Relaxed structures: SrMg2Pd

In SrMg2Pd, one Sr atom in 8 was replaced by Ca, Ba or La. All runs used one cell of 32 atoms, in which the atoms and the lattice relaxed.

SrMg2Pd (Cmcm), relaxed in HSE06 (doubtful: the k-mesh, or the interpolation on it, may be too coarse):
{"group": "Cmcm", "cell": {"a": 4.369, "b": 11.418, "c": 8.222}, "sites": [["Mg", "8f", 0, 0.3342, 0.0602], ["Pd", "4c", 0, 0.2284, 0.75], ["Sr", "4c", 0, 0.0524, 0.25]]}

Ca substituting for Sr in SrMg2Pd (Cmcm), 1 in 8, relaxed in r2SCAN (doubtful: the k-mesh, or the interpolation on it, may be too coarse):
{"group": "Fmm2", "cell": {"a": 8.706, "b": 16.371, "c": 22.519}, "sites": [["Ca", "4a", 0, 0, 0.6519], ["Mg", "8c", 0, 0.0944, 0.2915], ["Mg", "8c", 0, 0.0945, 0.7903], ["Mg", "8c", 0, 0.1546, 0.4581], ["Mg", "8c", 0, 0.155, 0.9591], ["Mg", "16e", 0.2474, 0.1544, 0.7065], ["Mg", "16e", 0.248, 0.0943, 0.5439], ["Pd", "4a", 0, 0, 0.0118], ["Pd", "4a", 0, 0, 0.5142], ["Pd", "8b", 0.25, 0.25, 0.4895], ["Pd", "8c", 0, 0.2485, 0.2385], ["Pd", "8d", 0.2479, 0, 0.7589], ["Sr", "4a", 0, 0, 0.1515], ["Sr", "8b", 0.25, 0.25, 0.3484], ["Sr", "8c", 0, 0.2492, 0.5986], ["Sr", "8d", 0.2495, 0, 0.9014]]}

Ca substituting for Sr in SrMg2Pd (Cmcm), 1 in 8, relaxed in PBEsol (doubtful: the k-mesh, or the interpolation on it, may be too coarse):
{"group": "Fmm2", "cell": {"a": 8.644, "b": 16.282, "c": 22.076}, "sites": [["Ca", "4a", 0, 0, 0.9029], ["Mg", "8c", 0, 0.095, 0.5433], ["Mg", "8c", 0, 0.0952, 0.0424], ["Mg", "8c", 0, 0.154, 0.7064], ["Mg", "8c", 0, 0.1544, 0.2071], ["Mg", "16e", 0.2474, 0.1538, 0.9549], ["Mg", "16e", 0.2482, 0.095, 0.7955], ["Pd", "4a", 0, 0, 0.2618], ["Pd", "4a", 0, 0, 0.7641], ["Pd", "8b", 0.25, 0.25, 0.2394], ["Pd", "8c", 0, 0.2486, 0.4885], ["Pd", "8d", 0.2477, 0, 0.009], ["Sr", "4a", 0, 0, 0.4025], ["Sr", "8b", 0.25, 0.25, 0.0974], ["Sr", "8c", 0, 0.2496, 0.8475], ["Sr", "8d", 0.2496, 0, 0.1525]]}

Ca substituting for Sr in SrMg2Pd (Cmcm), 1 in 8, relaxed in HSE06 (doubtful: the k-mesh, or the interpolation on it, may be too coarse):
{"group": "Fmm2", "cell": {"a": 8.722, "b": 16.421, "c": 22.655}, "sites": [["Ca", "4a", 0, 0, 0.6519], ["Mg", "8c", 0, 0.0946, 0.2919], ["Mg", "8c", 0, 0.0948, 0.7908], ["Mg", "8c", 0, 0.1544, 0.4578], ["Mg", "8c", 0, 0.1548, 0.9587], ["Mg", "16e", 0.2475, 0.1542, 0.7063], ["Mg", "16e", 0.2481, 0.0945, 0.5442], ["Pd", "4a", 0, 0, 0.0116], ["Pd", "4a", 0, 0, 0.5138], ["Pd", "8b", 0.25, 0.25, 0.4897], ["Pd", "8c", 0, 0.2485, 0.2386], ["Pd", "8d", 0.2477, 0, 0.7588], ["Sr", "4a", 0, 0, 0.1515], ["Sr", "8b", 0.25, 0.25, 0.3484], ["Sr", "8c", 0, 0.2493, 0.5986], ["Sr", "8d", 0.2496, 0, 0.9014]]}

Ba substituting for Sr in SrMg2Pd (Cmcm), 1 in 8, relaxed in r2SCAN (doubtful: the k-mesh, or the interpolation on it, may be too coarse):
{"group": "Fmm2", "cell": {"a": 8.744, "b": 16.427, "c": 22.837}, "sites": [["Ba", "4a", 0, 0, 0.9004], ["Mg", "8c", 0, 0.0948, 0.542], ["Mg", "8c", 0, 0.095, 0.0431], ["Mg", "8c", 0, 0.1557, 0.2071], ["Mg", "8c", 0, 0.1558, 0.7085], ["Mg", "16e", 0.2474, 0.0952, 0.2897], ["Mg", "16e", 0.2475, 0.1562, 0.4597], ["Pd", "4a", 0, 0, 0.2604], ["Pd", "4a", 0, 0, 0.759], ["Pd", "8b", 0.25, 0.25, 0.2384], ["Pd", "8c", 0, 0.2486, 0.9895], ["Pd", "8d", 0.2485, 0, 0.5129], ["Sr", "4a", 0, 0, 0.401], ["Sr", "8b", 0.25, 0.25, 0.0989], ["Sr", "8c", 0, 0.2492, 0.349], ["Sr", "8d", 0.2495, 0, 0.6511]]}

Ba substituting for Sr in SrMg2Pd (Cmcm), 1 in 8, relaxed in PBEsol (doubtful: the k-mesh, or the interpolation on it, may be too coarse):
{"group": "Fmm2", "cell": {"a": 8.684, "b": 16.32, "c": 22.336}, "sites": [["Ba", "4a", 0, 0, 0.9018], ["Mg", "8c", 0, 0.0956, 0.5439], ["Mg", "8c", 0, 0.0956, 0.0447], ["Mg", "8c", 0, 0.155, 0.2055], ["Mg", "8c", 0, 0.155, 0.7066], ["Mg", "16e", 0.2477, 0.0958, 0.292], ["Mg", "16e", 0.2478, 0.1554, 0.4575], ["Pd", "4a", 0, 0, 0.2605], ["Pd", "4a", 0, 0, 0.7597], ["Pd", "8b", 0.25, 0.25, 0.2384], ["Pd", "8c", 0, 0.2487, 0.9892], ["Pd", "8d", 0.2485, 0, 0.5128], ["Sr", "4a", 0, 0, 0.4022], ["Sr", "8b", 0.25, 0.25, 0.0977], ["Sr", "8c", 0, 0.2497, 0.3478], ["Sr", "8d", 0.2495, 0, 0.6522]]}

Ba substituting for Sr in SrMg2Pd (Cmcm), 1 in 8, relaxed in HSE06 (doubtful: the k-mesh, or the interpolation on it, may be too coarse):
{"group": "Fmm2", "cell": {"a": 8.761, "b": 16.486, "c": 22.929}, "sites": [["Ba", "4a", 0, 0, 0.9006], ["Mg", "8c", 0, 0.095, 0.5424], ["Mg", "8c", 0, 0.0951, 0.0433], ["Mg", "8c", 0, 0.1555, 0.2068], ["Mg", "8c", 0, 0.1556, 0.7081], ["Mg", "16e", 0.2476, 0.0953, 0.2903], ["Mg", "16e", 0.2477, 0.156, 0.4592], ["Pd", "4a", 0, 0, 0.2601], ["Pd", "4a", 0, 0, 0.7589], ["Pd", "8b", 0.25, 0.25, 0.2387], ["Pd", "8c", 0, 0.2485, 0.9897], ["Pd", "8d", 0.2481, 0, 0.5127], ["Sr", "4a", 0, 0, 0.401], ["Sr", "8b", 0.25, 0.25, 0.0989], ["Sr", "8c", 0, 0.2494, 0.3489], ["Sr", "8d", 0.2496, 0, 0.6512]]}

La substituting for Sr in SrMg2Pd (Cmcm), 1 in 8, relaxed in r2SCAN (doubtful: the k-mesh, or the interpolation on it, may be too coarse):
{"group": "Fmm2", "cell": {"a": 8.726, "b": 16.474, "c": 22.331}, "sites": [["La", "4a", 0, 0, 0.9037], ["Mg", "8c", 0, 0.0946, 0.5412], ["Mg", "8c", 0, 0.0957, 0.0423], ["Mg", "8c", 0, 0.1543, 0.7087], ["Mg", "8c", 0, 0.1552, 0.2076], ["Mg", "16e", 0.2488, 0.1551, 0.9563], ["Mg", "16e", 0.2491, 0.0952, 0.2939], ["Pd", "4a", 0, 0, 0.2609], ["Pd", "4a", 0, 0, 0.7682], ["Pd", "8b", 0.25, 0.25, 0.2384], ["Pd", "8c", 0, 0.2496, 0.4881], ["Pd", "8d", 0.2455, 0, 0.0084], ["Sr", "4a", 0, 0, 0.401], ["Sr", "8b", 0.25, 0.25, 0.0981], ["Sr", "8c", 0, 0.2485, 0.8481], ["Sr", "8d", 0.2495, 0, 0.6519]]}

La substituting for Sr in SrMg2Pd (Cmcm), 1 in 8, relaxed in PBEsol (doubtful: the k-mesh, or the interpolation on it, may be too coarse):
{"group": "Fmm2", "cell": {"a": 8.646, "b": 16.394, "c": 21.919}, "sites": [["La", "4a", 0, 0, 0.9049], ["Mg", "8c", 0, 0.0952, 0.5429], ["Mg", "8c", 0, 0.0964, 0.0442], ["Mg", "8c", 0, 0.1537, 0.7069], ["Mg", "8c", 0, 0.1546, 0.2058], ["Mg", "16e", 0.2487, 0.1546, 0.9546], ["Mg", "16e", 0.2491, 0.0958, 0.2956], ["Pd", "4a", 0, 0, 0.2608], ["Pd", "4a", 0, 0, 0.7681], ["Pd", "8b", 0.25, 0.25, 0.2385], ["Pd", "8c", 0, 0.2496, 0.4881], ["Pd", "8d", 0.2449, 0, 0.0082], ["Sr", "4a", 0, 0, 0.4021], ["Sr", "8b", 0.25, 0.25, 0.097], ["Sr", "8c", 0, 0.2485, 0.847], ["Sr", "8d", 0.2493, 0, 0.6529]]}

La substituting for Sr in SrMg2Pd (Cmcm), 1 in 8, relaxed in HSE06 (doubtful: the k-mesh, or the interpolation on it, may be too coarse):
{"group": "Fmm2", "cell": {"a": 8.732, "b": 16.552, "c": 22.414}, "sites": [["La", "4a", 0, 0, 0.8459], ["Mg", "8c", 0, 0.0948, 0.2086], ["Mg", "8c", 0, 0.0957, 0.7074], ["Mg", "8c", 0, 0.1542, 0.0417], ["Mg", "8c", 0, 0.1549, 0.5427], ["Mg", "16e", 0.2484, 0.1549, 0.7942], ["Mg", "16e", 0.2498, 0.0952, 0.4556], ["Pd", "4a", 0, 0, 0.4892], ["Pd", "4a", 0, 0, 0.9827], ["Pd", "8b", 0.25, 0.25, 0.0113], ["Pd", "8c", 0, 0.2496, 0.2618], ["Pd", "8d", 0.2459, 0, 0.7418], ["Sr", "4a", 0, 0, 0.3489], ["Sr", "8b", 0.25, 0.25, 0.152], ["Sr", "8c", 0, 0.2487, 0.902], ["Sr", "8d", 0.2494, 0, 0.098]]}
